Computed properties of Sb2Sr2CaCu2O8 (I4/mmm)

This crystal was derived from Bi2Sr2CaCu2O8 (I4/mmm) by replacing Bi by Sb.

The DFT code relaxed the cell in PBE+D3(BJ), with the DFT code's soft PAW datasets, plane waves to 420 eV, Gaussian smearing of 0.1 eV.

Computing times, on virtual CPUs of a shared Intel Xeon (Granite Rapids) server
Method | k-points | One run
PBE+D3(BJ) | 8×8×8 | 81 s on 1 CPU
r2SCAN | 8×8×8 | 5.9 min on 1 CPU
One run is the wall time to compute the 15-atom cell from scratch, at fixed geometry with those k-points, plus any analysis of its bands, orbitals and charges, which differs between methods.

A machine-learned potential finds that this structure, once disturbed, distorts and gains at least 81 meV per atom. The density of states is a broadened average over interpolated bands, and can be 20% or more from the value at the Fermi level itself. The orbitals' densities at the program's own Fermi level add up to more than the PBE+D3(BJ) density of states. Two such values in three are over 10% too low, and some by half.

The crystal is tetragonal (I4/mmm). Its primitive cell in extended XYZ format, in Å:
15
Lattice="0 -3.7096 0 -3.7096 0 0 1.8548 -1.8548 -15.3804" pbc="T T T"
O -1.855 -1.855 -9.32
O 0 -1.855 -1.593
O -1.855 -3.71 -13.787
O 0 -3.71 -6.061
O -1.855 -1.855 -4.212
O 0 -3.71 -11.169
O -1.855 -3.71 -1.593
O 0 -1.855 -13.787
Ca 0 0 0
Cu 0 -3.71 -13.894
Cu -1.855 -1.855 -1.487
Sr 0 -3.71 -3.4
Sr -1.855 -1.855 -11.98
Sb -1.855 -1.855 -6.144
Sb 0 -3.71 -9.236

Formation energy (eV/atom): PBE+D3(BJ) gives −1.685
Volume per atom (Å³): PBE+D3(BJ) gives 14.11
Density of states within 0.4 eV of E_F (states/eV per atom): PBE+D3(BJ) gives 0.16
Highest phonon at Γ (cm⁻¹): PBE+D3(BJ) gives 720

It has no band gap in PBE+D3(BJ), and the states at the Fermi level are mainly Cu d and O p.

At 0 K, PBE+D3(BJ) finds it unstable, with imaginary vibration at the zone centre (down to 290i cm⁻¹).